Relaxed structures: Pb2ZrTiO6

In Pb2ZrTiO6, every Pb atom was replaced by Sn or Ba. Each began in the structure of Pb2ZrTiO6, and the atoms and the lattice relaxed within its symmetry.

Sn2ZrTiO6 (P4/mmm), unstable to distortion according to a learned potential, relaxed in WC (SIESTA):
{"group": "P4/mmm", "cell": {"a": 4.047, "c": 8.005}, "sites": [["O", "2e", 0, 0.5, 0.5], ["O", "2f", 0, 0.5, 0], ["O", "2h", 0.5, 0.5, 0.2629], ["Sn", "2g", 0, 0, 0.2652], ["Ti", "1d", 0.5, 0.5, 0.5], ["Zr", "1c", 0.5, 0.5, 0]]}

Ba2ZrTiO6 (P4/mmm), unstable to distortion according to a learned potential, relaxed in WC (SIESTA):
{"group": "P4/mmm", "cell": {"a": 4.102, "c": 8.14}, "sites": [["Ba", "2g", 0, 0, 0.2603], ["O", "2e", 0, 0.5, 0.5], ["O", "2f", 0, 0.5, 0], ["O", "2h", 0.5, 0.5, 0.2616], ["Ti", "1d", 0.5, 0.5, 0.5], ["Zr", "1c", 0.5, 0.5, 0]]}

Sn2ZrTiO6 (P4/mmm), held on the lattice of Pb2ZrTiO6, relaxed in PBEsol (VASP):
{"group": "P4/mmm", "cell": {"a": 4.055, "c": 8.024}, "sites": [["O", "2e", 0, 0.5, 0.5], ["O", "2f", 0, 0.5, 0], ["O", "2h", 0.5, 0.5, 0.2633], ["Sn", "2g", 0, 0, 0.2664], ["Ti", "1d", 0.5, 0.5, 0.5], ["Zr", "1c", 0.5, 0.5, 0]]}

Sn2ZrTiO6 (P4/mmm), held on the lattice of Pb2ZrTiO6, relaxed in WC (SIESTA):
{"group": "P4/mmm", "cell": {"a": 4.063, "c": 8.037}, "sites": [["O", "2e", 0, 0.5, 0.5], ["O", "2f", 0, 0.5, 0], ["O", "2h", 0.5, 0.5, 0.2631], ["Sn", "2g", 0, 0, 0.2656], ["Ti", "1d", 0.5, 0.5, 0.5], ["Zr", "1c", 0.5, 0.5, 0]]}
